Relaxed structures: Be2ZnH6

In Be2ZnH6, every Zn atom was replaced by Mg or Cu. Each began in the structure of Be2ZnH6, and the atoms and the lattice relaxed within its symmetry.

Be2ZnH6 (C222), unstable to distortion according to a learned potential, relaxed in PBEsol (VASP):
{"group": "C222", "cell": {"a": 4.459, "b": 7.972, "c": 4.897}, "sites": [["Be", "4k", 0.25, 0.25, 0.3381], ["H", "4h", 0, 0.2043, 0.5], ["H", "8l", 0.2494, 0.402, 0.1811], ["Zn", "2b", 0, 0.5, 0]]}
